Orthorhombic Zn3HgSSe2Te from first principles

This crystal was modelled from Hg4SSe2Te (Pmm2; itself made from Hg2SSe by substitution) by replacing 75% of the Hg by Zn in an ordered pattern.

How was it computed?
We optimised the atoms and lattice with plane-wave r2SCAN in our DFT code, keeping the symmetry. For comparison we relaxed it with the hybrid HSE06 (our DFT code) and PBEsol (our DFT code).

Computing times, on virtual CPUs of a shared AMD EPYC server
Method | k-points | One run
r2SCAN (our DFT code) | 6×3×4 | 55 s on 1 CPU
PBEsol (our DFT code) | 6×3×4 | 34 s on 1 CPU
PBE0 (VASP) | 3×2×2 | not given
HSE06 (our DFT code) | 4×2×3 | 76 s on 1 CPU
One run is the wall time to compute the 8-atom cell from scratch, at fixed geometry with those k-points, plus any analysis of its bands, orbitals and charges, which differs between methods. Semilocal runs correct the energies, forces and stresses of HSE06 (our DFT code) for a coarse k-mesh, and a single run's time leaves them out.

Spin-orbit coupling is left out of the properties listed below, though the crystal holds Hg and Te. The formation energy's elemental references include the S8 molecule. The HSE06 k-mesh is coarse, which can put its gap about 0.1 eV off.

Where are the atoms?
The crystal is orthorhombic, Pmm2 (No. 25), with a = 4.133 Å, b = 8.212 Å, c = 5.860 Å. Its sites are S 1c (1/2, 0, 0.962); Se 2g (0, 0.252, 0.514); Te 1d (1/2, 1/2, 0.010); Hg 1a (0, 0, 0.225); Zn 2h (1/2, 0.238, 0.746), 1b (0, 1/2, 0.282).

What does the calculation predict?
Property | Method and value
Band gap (eV) | r2SCAN gives 0.86, HSE06 gives 1.35, PBEsol gives 0.41
Formation energy (eV/atom) | r2SCAN gives −0.634, HSE06 gives −0.665, PBEsol gives −0.496
Volume per atom (Å³) | r2SCAN gives 24.86, HSE06 gives 25.17, PBEsol gives 24.34
Bulk modulus (GPa) | PBEsol gives 60

In r2SCAN the gap is direct; the valence edge is mainly Te p and Se p; the conduction edge is mainly Zn s and Hg s. PBE0 typically makes a semiconductor's gap 0.5 eV too wide. The hybrid PBE0 in the program VASP disagrees on the band gap, giving 2.06 eV.

What is known of its stability?
At 0 K, r2SCAN finds no imaginary vibration at the zone centre. Its r2SCAN energy of mixing from Hg4SSe2Te and Zn4SSe2Te in the Pmm2 structure is +13 meV/atom.